Relaxed structures: WMoSi4

Films of WMoSi4 with (100) faces were cut to different thicknesses. Each has the bulk's composition, and bare surfaces. Indices refer to the conventional cell of the ordered crystal (Cmmm). On the tetragonal axes of the simpler crystal in which Mo and W aren't told apart, (100) is of the type {110}. The in-plane lattice was held at the bulk's, and all atoms relaxed.

The (100) surface of WMoSi4 (Cmmm), 4.6 Å film, relaxed in PBE (GPAW):
12
Lattice="4.5618 0 0 0 7.8785 0 0 0 15.279" pbc="T T F"
Si 2.281 2.637 6.393
Si 2.281 5.242 6.393
Si 0 1.265 6.539
Mo 0 3.939 6.532
Si 0 6.614 6.539
W 2.281 0 6.711
W 2.281 3.939 8.568
Mo 0 0 8.747
Si 0 2.674 8.74
Si 0 5.204 8.74
Si 2.281 1.302 8.886
Si 2.281 6.576 8.886

The (100) surface of WMoSi4 (Cmmm), 6.8 Å film, relaxed in PBE (GPAW):
18
Lattice="4.5618 0 0 0 7.8785 0 0 0 17.558" pbc="T T F"
Si 0 1.283 6.477
Si 2.281 2.653 6.484
Si 2.281 5.226 6.484
Si 0 6.595 6.477
W 2.281 0 6.615
Mo 0 3.939 6.603
Mo 0 0 8.779
Si 2.281 1.301 8.779
Si 0 2.64 8.779
W 2.281 3.939 8.779
Si 0 5.239 8.779
Si 2.281 6.578 8.779
W 2.281 0 10.943
Mo 0 3.939 10.955
Si 0 1.283 11.081
Si 2.281 2.653 11.074
Si 2.281 5.226 11.074
Si 0 6.595 11.081

The (100) surface of WMoSi4 (Cmmm), 9.1 Å film, relaxed in PBE (GPAW):
24
Lattice="4.5618 0 0 0 7.8785 0 0 0 19.8369" pbc="T T F"
Si 0 1.266 6.474
Si 2.281 2.666 6.471
Si 2.281 5.213 6.471
Si 0 6.612 6.474
W 2.281 0 6.611
Mo 0 3.939 6.606
Mo 0 0 8.804
Si 2.281 1.304 8.764
Si 0 2.631 8.759
W 2.281 3.939 8.792
Si 0 5.248 8.759
Si 2.281 6.574 8.764
W 2.281 0 11.045
Mo 0 3.939 11.033
Si 0 1.308 11.078
Si 2.281 2.635 11.073
Si 2.281 5.243 11.073
Si 0 6.57 11.078
Mo 0 0 13.231
W 2.281 3.939 13.226
Si 2.281 1.273 13.366
Si 0 2.673 13.363
Si 0 5.206 13.363
Si 2.281 6.605 13.366
